Relaxed structures: Li2MnF4

Biaxial strain was applied to Li2MnF4 in the (001) plane. Positive strain is tensile. Indices refer to the conventional cell of the ordered crystal (Cmmm). The atoms and the rest of the lattice relaxed, so that the only stress is the imposed one.

Li2MnF4 (Cmmm), -2% biaxial strain in the (001) plane, spin-polarized, relaxed in PBEsol (VASP):
{"group": "Cmmm", "cell": {"a": 5.622, "b": 8.427, "c": 3.234}, "sites": [["F", "4h", 0.2448, 0.5, 0.5], ["F", "4i", 0, 0.2402, 0], ["Li", "4j", 0, 0.343, 0.5], ["Mn", "2a", 0, 0, 0]]}

Li2MnF4 (Cmmm), -1% biaxial strain in the (001) plane, spin-polarized, relaxed in PBEsol (VASP):
{"group": "Cmmm", "cell": {"a": 5.68, "b": 8.513, "c": 3.203}, "sites": [["F", "4h", 0.2434, 0.5, 0.5], ["F", "4i", 0, 0.238, 0], ["Li", "4j", 0, 0.3435, 0.5], ["Mn", "2a", 0, 0, 0]]}

Li2MnF4 (Cmmm), +1% biaxial strain in the (001) plane, spin-polarized, relaxed in PBEsol (VASP):
{"group": "Cmmm", "cell": {"a": 5.794, "b": 8.685, "c": 3.146}, "sites": [["F", "4h", 0.241, 0.5, 0.5], ["F", "4i", 0, 0.2339, 0], ["Li", "4j", 0, 0.3442, 0.5], ["Mn", "2a", 0, 0, 0]]}

Li2MnF4 (Cmmm), +2% biaxial strain in the (001) plane, spin-polarized, relaxed in PBEsol (VASP):
{"group": "Cmmm", "cell": {"a": 5.852, "b": 8.771, "c": 3.12}, "sites": [["F", "4h", 0.24, 0.5, 0.5], ["F", "4i", 0, 0.232, 0], ["Li", "4j", 0, 0.3444, 0.5], ["Mn", "2a", 0, 0, 0]]}

Li2MnF4 (Cmmm), +2% biaxial strain in the (001) plane, other dimensions held, spin-polarized, relaxed in PBEsol (VASP):
{"group": "Cmmm", "cell": {"a": 5.852, "b": 8.771, "c": 3.173}, "sites": [["F", "4h", 0.242, 0.5, 0.5], ["F", "4i", 0, 0.2324, 0], ["Li", "4j", 0, 0.3436, 0.5], ["Mn", "2a", 0, 0, 0]]}
